Relaxed structures: SrSnO3

A uniaxial stress strained SrSnO3 along [100]. Positive strain is tensile. Indices refer to the conventional cell of the ordered crystal (Cmcm). The atoms and the rest of the lattice relaxed, so that the only stress is the imposed one.

SrSnO3 (Cmcm), relaxed in PBEsol+D3 (SIESTA):
{"group": "Cmcm", "cell": {"a": 3.203, "b": 10.693, "c": 7.732}, "sites": [["O", "4c", 0, 0.0701, 0.25], ["O", "8f", 0, 0.3712, 0.0493], ["Sn", "4a", 0, 0, 0], ["Sr", "4c", 0, 0.2561, 0.75]]}

SrSnO3 (Cmcm), -1.6% uniaxial strain along [100], relaxed in r2SCAN (our DFT code):
{"group": "Cmcm", "cell": {"a": 3.136, "b": 10.824, "c": 7.715}, "sites": [["O", "4c", 0, 0.0659, 0.25], ["O", "8f", 0, 0.3744, 0.0491], ["Sn", "4a", 0, 0, 0], ["Sr", "4c", 0, 0.256, 0.75]]}

SrSnO3 (Cmcm), -1.6% uniaxial strain along [100], relaxed in PBEsol (our DFT code):
{"group": "Cmcm", "cell": {"a": 3.137, "b": 10.777, "c": 7.702}, "sites": [["O", "4c", 0, 0.0682, 0.25], ["O", "8f", 0, 0.3731, 0.0498], ["Sn", "4a", 0, 0, 0], ["Sr", "4c", 0, 0.2557, 0.75]]}

SrSnO3 (Cmcm), -1.6% uniaxial strain along [100], relaxed in PBEsol+D3 (SIESTA):
{"group": "Cmcm", "cell": {"a": 3.152, "b": 10.743, "c": 7.739}, "sites": [["O", "4c", 0, 0.0695, 0.25], ["O", "8f", 0, 0.3709, 0.0495], ["Sn", "4a", 0, 0, 0], ["Sr", "4c", 0, 0.2559, 0.75]]}

SrSnO3 (Cmcm), -0.8% uniaxial strain along [100], relaxed in r2SCAN (our DFT code):
{"group": "Cmcm", "cell": {"a": 3.162, "b": 10.802, "c": 7.711}, "sites": [["O", "4c", 0, 0.0661, 0.25], ["O", "8f", 0, 0.3746, 0.049], ["Sn", "4a", 0, 0, 0], ["Sr", "4c", 0, 0.2561, 0.75]]}

SrSnO3 (Cmcm), -0.8% uniaxial strain along [100], relaxed in PBEsol (our DFT code):
{"group": "Cmcm", "cell": {"a": 3.163, "b": 10.753, "c": 7.697}, "sites": [["O", "4c", 0, 0.0684, 0.25], ["O", "8f", 0, 0.3733, 0.0497], ["Sn", "4a", 0, 0, 0], ["Sr", "4c", 0, 0.2558, 0.75]]}

SrSnO3 (Cmcm), -0.8% uniaxial strain along [100], relaxed in PBEsol+D3 (SIESTA):
{"group": "Cmcm", "cell": {"a": 3.177, "b": 10.718, "c": 7.735}, "sites": [["O", "4c", 0, 0.0698, 0.25], ["O", "8f", 0, 0.3711, 0.0494], ["Sn", "4a", 0, 0, 0], ["Sr", "4c", 0, 0.2561, 0.75]]}

SrSnO3 (Cmcm), +0.8% uniaxial strain along [100], relaxed in r2SCAN (our DFT code):
{"group": "Cmcm", "cell": {"a": 3.213, "b": 10.757, "c": 7.702}, "sites": [["O", "4c", 0, 0.0665, 0.25], ["O", "8f", 0, 0.3749, 0.0488], ["Sn", "4a", 0, 0, 0], ["Sr", "4c", 0, 0.2563, 0.75]]}

SrSnO3 (Cmcm), +0.8% uniaxial strain along [100], relaxed in PBEsol (our DFT code):
{"group": "Cmcm", "cell": {"a": 3.214, "b": 10.707, "c": 7.688}, "sites": [["O", "4c", 0, 0.0688, 0.25], ["O", "8f", 0, 0.3737, 0.0494], ["Sn", "4a", 0, 0, 0], ["Sr", "4c", 0, 0.256, 0.75]]}

SrSnO3 (Cmcm), +0.8% uniaxial strain along [100], relaxed in PBEsol+D3 (SIESTA):
{"group": "Cmcm", "cell": {"a": 3.229, "b": 10.668, "c": 7.729}, "sites": [["O", "4c", 0, 0.0704, 0.25], ["O", "8f", 0, 0.3714, 0.0492], ["Sn", "4a", 0, 0, 0], ["Sr", "4c", 0, 0.2562, 0.75]]}

SrSnO3 (Cmcm), +1.6% uniaxial strain along [100], relaxed in r2SCAN (our DFT code):
{"group": "Cmcm", "cell": {"a": 3.238, "b": 10.735, "c": 7.697}, "sites": [["O", "4c", 0, 0.0666, 0.25], ["O", "8f", 0, 0.3751, 0.0486], ["Sn", "4a", 0, 0, 0], ["Sr", "4c", 0, 0.2565, 0.75]]}

SrSnO3 (Cmcm), +1.6% uniaxial strain along [100], relaxed in PBEsol (our DFT code):
{"group": "Cmcm", "cell": {"a": 3.239, "b": 10.686, "c": 7.684}, "sites": [["O", "4c", 0, 0.069, 0.25], ["O", "8f", 0, 0.3738, 0.0492], ["Sn", "4a", 0, 0, 0], ["Sr", "4c", 0, 0.2562, 0.75]]}

SrSnO3 (Cmcm), +1.6% uniaxial strain along [100], relaxed in PBEsol+D3 (SIESTA):
{"group": "Cmcm", "cell": {"a": 3.254, "b": 10.644, "c": 7.726}, "sites": [["O", "4c", 0, 0.0706, 0.25], ["O", "8f", 0, 0.3716, 0.0491], ["Sn", "4a", 0, 0, 0], ["Sr", "4c", 0, 0.2564, 0.75]]}

SrSnO3 (Cmcm), +1.6% uniaxial strain along [100], other dimensions held, relaxed in r2SCAN (our DFT code):
{"group": "Cmcm", "cell": {"a": 3.238, "b": 10.778, "c": 7.706}, "sites": [["O", "4c", 0, 0.0667, 0.25], ["O", "8f", 0, 0.3754, 0.0486], ["Sn", "4a", 0, 0, 0], ["Sr", "4c", 0, 0.2567, 0.75]]}

SrSnO3 (Cmcm), +1.6% uniaxial strain along [100], other dimensions held, relaxed in PBEsol (our DFT code):
{"group": "Cmcm", "cell": {"a": 3.239, "b": 10.73, "c": 7.693}, "sites": [["O", "4c", 0, 0.0691, 0.25], ["O", "8f", 0, 0.3741, 0.0492], ["Sn", "4a", 0, 0, 0], ["Sr", "4c", 0, 0.2564, 0.75]]}

SrSnO3 (Cmcm), +1.6% uniaxial strain along [100], other dimensions held, relaxed in PBEsol+D3 (SIESTA):
{"group": "Cmcm", "cell": {"a": 3.254, "b": 10.693, "c": 7.732}, "sites": [["O", "4c", 0, 0.0708, 0.25], ["O", "8f", 0, 0.3719, 0.0492], ["Sn", "4a", 0, 0, 0], ["Sr", "4c", 0, 0.2566, 0.75]]}
